Relaxed structures: H2SeO3

In H2SeO3, every Se atom was replaced by S or Te. Each began in the structure of H2SeO3, and the atoms and the lattice relaxed within its symmetry.

H2SeO3 (P1), relaxed in vdW-DF-cx (SIESTA):
12
Lattice="4.4237 -0.0283 0.0023 -0.7423 5.0113 -0.0016 -0.1381 -1.2938 5.7047" pbc="T T T"
O 2.53 1.553 0.854
H 2.655 2.528 1.148
O 1.979 4.029 1.306
Se 3.502 0.443 1.89
H 0.848 3.469 2.155
O 0.084 3.039 2.729
O 2.527 0.663 3.437
H 3.244 1.03 4.105
Se 0.756 2.98 4.447
O 0.004 1.538 4.961
H 0.47 0.015 5.054
O 0.201 -0.973 5.151

H2SO3 (P1), relaxed in r2SCAN+D3(BJ) (VASP):
12
Lattice="4.6444 0.0617 -0.0058 -0.6795 4.8525 0.1198 -0.1788 -1.1182 5.4942" pbc="T T T"
O 2.685 1.57 0.92
H 2.832 2.516 1.182
O 2.188 4.119 1.526
S 3.469 0.542 1.855
H 0.913 3.509 2.26
O 0.183 3.069 2.798
O 2.735 0.825 3.249
H 3.423 1.166 3.901
S 0.662 2.942 4.319
O 0.065 1.654 4.739
O 0.327 -0.915 4.9
H 0.613 0.035 4.868

H2SO3 (P1), relaxed in rev-vdW-DF2 (VASP):
12
Lattice="4.8005 0.0505 0.0049 -0.7134 4.8577 0.1116 -0.1693 -1.1277 5.5509" pbc="T T T"
O 2.777 1.556 0.923
H 2.899 2.516 1.201
O 2.256 4.098 1.545
S 3.584 0.531 1.87
H 0.953 3.527 2.291
O 0.194 3.105 2.827
O 2.85 0.829 3.284
H 3.562 1.161 3.936
S 0.681 2.931 4.362
O 0.08 1.62 4.75
H 0.614 0.019 4.924
O 0.356 -0.952 4.986

H2SO3 (P1), relaxed in vdW-DF-cx (SIESTA):
12
Lattice="4.7011 0.0112 -0.0113 -0.7403 4.8209 0.1362 -0.1756 -1.0909 5.5477" pbc="T T T"
O 2.685 1.548 0.905
H 2.792 2.515 1.217
O 2.155 4.029 1.56
S 3.507 0.533 1.879
H 0.946 3.528 2.289
O 0.145 3.105 2.822
O 2.762 0.825 3.296
H 3.521 1.149 3.948
S 0.642 2.913 4.36
O 0.049 1.561 4.747
H 0.556 0.018 4.91
O 0.311 -0.97 4.999

H2TeO3 (P1), relaxed in r2SCAN+D3(BJ) (VASP):
12
Lattice="4.4099 0.0268 0.0266 -0.6767 5.1073 -0.0631 -0.1251 -1.3904 5.7314" pbc="T T T"
O 2.542 1.66 0.879
H 2.621 2.641 1.041
O 1.984 4.175 1.134
Te 3.656 0.493 1.862
H 0.782 3.399 2.061
O 0.124 3.019 2.708
O 2.563 0.634 3.472
H 3.201 0.963 4.182
Te 0.982 2.988 4.498
O 0.037 1.509 5.003
H 0.428 0.029 5.124
O 0.271 -0.974 5.224

H2TeO3 (P1), relaxed in rev-vdW-DF2 (VASP):
12
Lattice="4.4662 0.0026 0.0227 -0.7134 5.1188 -0.099 -0.124 -1.4324 5.7595" pbc="T T T"
O 2.573 1.632 0.848
H 2.634 2.629 1.012
O 1.983 4.149 1.078
Te 3.713 0.476 1.863
H 0.778 3.381 2.033
O 0.108 2.993 2.683
O 2.578 0.614 3.484
H 3.236 0.936 4.201
Te 0.989 2.964 4.513
O 0.034 1.457 5.005
H 0.408 -0.007 5.149
O 0.256 -1.027 5.272

H2SO3 (P1), held on the lattice of H2SeO3, relaxed in r2SCAN+D3(BJ) (VASP):
12
Lattice="4.5026 0.0118 0.0091 -0.7102 5.0087 0.0105 -0.1433 -1.281 5.6422" pbc="T T T"
O 2.589 1.511 0.982
H 2.809 2.444 1.212
O 2.054 4.198 1.45
S 3.367 0.454 1.906
H 0.853 3.519 2.258
O 0.15 3.046 2.805
O 2.636 0.716 3.306
H 3.313 1.1 3.949
S 0.619 2.972 4.336
O 0.022 1.701 4.795
O 0.312 -0.992 4.974
H 0.656 -0.069 4.961

H2SO3 (P1), held on the lattice of H2SeO3, relaxed in rev-vdW-DF2 (VASP):
12
Lattice="4.5938 -0.007 0.0113 -0.7455 5.0318 -0.01 -0.1381 -1.3083 5.6814" pbc="T T T"
O 2.636 1.492 0.978
H 2.847 2.438 1.216
O 2.086 4.185 1.435
S 3.438 0.433 1.913
H 0.872 3.522 2.256
O 0.15 3.052 2.806
O 2.692 0.695 3.328
H 3.384 1.082 3.976
S 0.621 2.973 4.357
O 0.023 1.684 4.811
O 0.314 -1.022 5.02
H 0.644 -0.081 4.99
